Be2Cd2S3Se (P3m1)

This crystal was built from Mg2Cd2S3Se (P3m1; itself made from CdS by substitution) by replacing Mg by Be.

How was it computed?
We optimised the atoms and lattice with plane-wave r2SCAN in our DFT code, keeping the symmetry. We then ran G0W0@r2SCAN (VASP) on the result.

Computing times, on virtual CPUs of a shared AMD EPYC server
Method | k-points | One run
r2SCAN (our DFT code) | 8×8×2 | 32 s on 1 CPU
MS2 (GPAW) | 8×8×2 | not given
TASK (GPAW) | 8×8×2 | not given
HISS (our DFT code) | 4×4×1 | 32 s on 1 CPU
HSE06 (our DFT code) | 4×4×1 | 35 s on 1 CPU
G0W0@r2SCAN (VASP) | 4×4×1 | not given
evGW@r2SCAN (VASP) | 4×4×1 | not given
One run is the wall time to compute the 8-atom cell from scratch, at fixed geometry with those k-points, plus any analysis of its bands, orbitals and charges, which differs between methods.

The G0W0@r2SCAN gap is rough, as its basis and k-mesh aren't fully converged. The formation energy's elemental references include the S8 molecule. For the thermal conductivity, force constants were fitted to randomly displaced supercells, with k-meshes of their own, for the phonons' Boltzmann equation with three-phonon, four-phonon and isotope scattering. The crystal is perfect, ordered and at its 0 K volume, and conduction and scattering by electrons are left out. With r2SCAN or PBEsol, half of about 90 measured crystals came within a fifth and nine in ten within a factor of 2, not counting the softest and most anharmonic, for which no value is given. Heat that tunnels between modes is added, by Wigner's formula. Where vibrations are sensitive to thermal motion, as here, PBEsol has typically come out a sixth too low. A random alloy can conduct several times less than an ordered one, and tens of times less if its masses differ widely. A learned potential lacks long-range dipole forces, and is typically 10 to 25% from DFT.

Where are the atoms?
The crystal is trigonal (P3m1). Its primitive cell in fractional coordinates:
a, b, c = 3.791, 3.791, 13.029 Å; α, β, γ = 90°, 90°, 120°
Be 0 0 0.2562
Be 0 0 0.7445
S 0 0 0.4148
S 0.6667 0.3333 0.2075
S 0.6667 0.3333 0.6969
Se 0 0 0.9129
Cd 0.6667 0.3333 0.0163
Cd 0.6667 0.3333 0.5049

What is known of its stability?
At 0 K, r2SCAN finds no imaginary vibration at the zone centre.

What does the calculation predict?
Method | Band gap (eV) | Formation energy (eV/atom) | Volume per atom (Å³) | Mean lattice thermal conductivity at 300 K (W/(m K))
r2SCAN | 1.57 | −0.809 | 20.27 | 4.53
G0W0@r2SCAN | 2.30 | n/a | n/a | n/a

In r2SCAN the gap is direct; the valence edge is mainly Se p; the conduction edge is mainly Cd s and S s. evGW@r2SCAN tends to overestimate gaps. The self-consistent evGW@r2SCAN in the program VASP gives a band gap of 2.55 eV. The machine-learned potential PET-OMat-S disagrees on the mean lattice thermal conductivity at 300 K, giving 3.35 W/(m K).